Crystal record: SrScS2 (R-3m)

SrScS2 was derived from CaScS2 (R-3m) by replacing Ca by Sr.

Method
We optimised the atoms and lattice with plane-wave r2SCAN in our DFT code, keeping the symmetry. We then ran RPA@r2SCAN (VASP) on the result. For comparison we relaxed it with the hybrid HSE06 (our DFT code) and PBEsol (our DFT code).

Computing times, on virtual CPUs of a shared AMD EPYC server
Method | k-points | One run
r2SCAN (our DFT code) | 12×12×12 | 36 s on 1 CPU
r2SCAN (VASP) | 12×12×12 | not given
PBEsol (our DFT code) | 12×12×12 | 24 s on 1 CPU
SCAN (VASP) | 12×12×12 | not given
mBEEF (VASP) | 12×12×12 | not given
HSE06 (our DFT code) | 10×10×10 | 31 s on 6 CPUs
HSE12s (our DFT code) | 10×10×10 | 30 s on 6 CPUs
RPA@r2SCAN (VASP) | n/a | not given
One run is the wall time to compute the 4-atom cell from scratch, at fixed geometry with those k-points, plus any analysis of its bands, orbitals and charges, which differs between methods. The RPA's time for a cell covers about twenty starts of its program, on the primitive cell and several k-meshes, which count as one run.

The formation energy's elemental references include the S8 molecule. The RPA's numerical error is about 5 meV per atom in a crystal with a clear gap and 15 in one without, or at times three times that, so it doesn't resolve smaller differences. The Fermi velocity is from interpolated bands, which at times puts it 10 to 20% too low. HSE06 tends to make a metal's bands too wide and its moments too large, so a GGA is often nearer to measurement. The density of states is a broadened average over interpolated bands, and can be 20% or more from the value at the Fermi level itself.

Structure
data_SrScS2
_symmetry_space_group_name_H-M 'R-3m'
_symmetry_Int_Tables_number 166
_cell_length_a 3.901
_cell_length_b 3.901
_cell_length_c 19.828
_cell_angle_alpha 90
_cell_angle_beta 90
_cell_angle_gamma 120
loop_
_atom_site_label
_atom_site_fract_x
_atom_site_fract_y
_atom_site_fract_z
S1 0 0 0.2387
Sr1 0 0 0
Sc1 0 0 0.5

Properties
Property | r2SCAN | HSE06 | PBEsol | RPA@r2SCAN
Formation energy (eV/atom) | −2.236 | −2.101 | −2.051 | −2.234
Volume per atom (Å³) | 21.78 | 21.53 | 20.96 | n/a
Bulk modulus (GPa) | 75 | 77 | 78 | n/a
Density of states at E_F (states/eV per atom) | 0.44 | 0.36 | 0.42 | n/a
Shear modulus (GPa) | 51 | 51 | 51 | n/a
Debye temperature from elasticity (K) | 434 | 434 | 431 | n/a
Highest phonon at Γ (cm⁻¹) | n/a | 296 | 300 | n/a
Mean Fermi velocity (10⁵ m/s) | 5.0 | 6.1 | 5.3 | n/a

It has no band gap in r2SCAN, and the states at the Fermi level are mainly Sc d. It has none in HSE06 or HSE12s either.

Stability
At 0 K, PBEsol finds no imaginary vibration at the zone centre.